Monoclinic Y6SbTe3S2 from first principles

The starting structure is a calculated one from the Alexandria database (agm004628566).

We optimised the atoms and lattice with plane-wave r2SCAN in our DFT code, keeping the symmetry. We then ran the hybrid HSE06 (our DFT code) on the result. For comparison we relaxed it with PBEsol (our DFT code) and the machine-learned potential PET-MAD-S 1.6.

Computing times, on virtual CPUs of a shared AMD EPYC server
Method | k-points | One run
r2SCAN (our DFT code) | 5×5×5 | 94 s on 1 CPU
r2SCAN (VASP) | 5×5×5 | not given
PBEsol (our DFT code) | 5×5×5 | 61 s on 1 CPU
r2SCAN+rVV10 (our DFT code) | 5×5×5 | 60 s on 1 CPU
HSE06 (our DFT code) | 5×5×5 | 65 s on 8 CPUs
HISS (our DFT code) | 5×5×5 | 72 s on 8 CPUs
PET-MAD-S 1.6 | n/a | under 1 s on 1 CPU
One run is the wall time to compute the 12-atom cell from scratch, at fixed geometry with those k-points, plus any analysis of its bands, orbitals and charges, which differs between methods.

The formation energy's elemental references include the S8 molecule. HSE06 tends to make a metal's bands too wide and its moments too large, so a GGA is often nearer to measurement. The density of states is a broadened average over interpolated bands, and can be 20% or more from the value at the Fermi level itself.

Monoclinic, C2/m (No. 12), with a = 7.251 Å, b = 12.535 Å, c = 7.436 Å, β = 109.0°
S 4g (0, 0.3321, 0)
Y 4i (0.716, 0, 0.211), 8j (0.249, 0.1765, 0.215)
Sb 2a (0, 0, 0)
Te 2d (0, 1/2, 1/2), 4h (0, 0.1606, 1/2)

Property | Method and value
Formation energy (eV/atom) | r2SCAN gives −1.775, PBEsol gives −1.615, PET-MAD-S 1.6 gives −1.774
Volume per atom (Å³) | r2SCAN gives 26.63, PBEsol gives 25.52, PET-MAD-S 1.6 gives 26.57
Bulk modulus (GPa) | PBEsol gives 74, PET-MAD-S 1.6 gives 66
Density of states within 0.4 eV of E_F (states/eV per atom) | r2SCAN gives 0.40, HSE06 gives 0.35, PBEsol gives 0.41
Shear modulus (GPa) | PBEsol gives 39, PET-MAD-S 1.6 gives 35
Debye temperature from elasticity (K) | PBEsol gives 287, PET-MAD-S 1.6 gives 274
Highest phonon at Γ (cm⁻¹) | PBEsol gives 294, PET-MAD-S 1.6 gives 272

It has no band gap in r2SCAN, and the states at the Fermi level are mainly Y d. It has none in HSE06 or HISS either.

At 0 K, PBEsol finds no imaginary vibration at the zone centre.